Sb3Al2P3As2 (Imm2)

Sb3Al2P3As2 was derived from In3Al2P3As2 (Imm2; itself made from InP by substitution) by replacing In by Sb.

How was it computed?
Structure relaxed by r2SCAN in our DFT code. Relaxed separately: PBEsol (our DFT code).

Computing times, on virtual CPUs of a shared AMD EPYC server
Method | k-points | One run
r2SCAN (our DFT code) | 7×7×7 | 2.7 min on 1 CPU
r2SCAN (VASP) | 7×7×7 | not given
PBEsol (our DFT code) | 7×7×7 | 2.2 min on 1 CPU
MS2 (VASP) | 7×7×7 | not given
HSE06 (our DFT code) | 7×7×7 | 83 s on 12 CPUs
One run is the wall time to compute the 10-atom cell from scratch, at fixed geometry with those k-points, plus any analysis of its bands, orbitals and charges, which differs between methods.

The cell's proportions changed by 23% as it relaxed. A machine-learned potential finds that this structure, once disturbed, distorts and gains at least 126 meV per atom. The formation energy's elemental references include orthorhombic P. The density of states is a broadened average over interpolated bands, and can be 20% or more from the value at the Fermi level itself.

Where are the atoms?
{"space_group": "Imm2 (No. 44)", "abc_angstrom": [3.91, 3.954, 33.757], "angles": [90, 90, 90], "sites": [["Al", "2a", 0, 0, 0.0115], ["Al", "2a", 0, 0, 0.5911], ["P", "2b", 0, 0.5, 0.3546], ["P", "2b", 0, 0.5, 0.1307], ["P", "2b", 0.5, 0, 0.0516], ["As", "2b", 0.5, 0, 0.2445], ["As", "2b", 0.5, 0, 0.4692], ["Sb", "2a", 0, 0, 0.412], ["Sb", "2a", 0, 0, 0.8017], ["Sb", "2a", 0, 0, 0.183]]}

What does the calculation predict?
Property | Method and value
Formation energy (eV/atom) | r2SCAN gives −0.002, PBEsol gives 0.053
Volume per atom (Å³) | r2SCAN gives 26.09, PBEsol gives 25.62
Density of states at E_F (states/eV per atom) | r2SCAN gives 0.26, PBEsol gives 0.30
Highest phonon at Γ (cm⁻¹) | r2SCAN gives 422, PBEsol gives 418

It has no band gap in r2SCAN, and the states at the Fermi level are mainly Sb p, As p and P p. It has none in HSE06 either. BLYP in the program VASP disagrees on the volume per atom, giving 28.60 Å³.

What is known of its stability?
At 0 K, r2SCAN finds it unstable, with imaginary vibration at the zone centre (down to 48i cm⁻¹).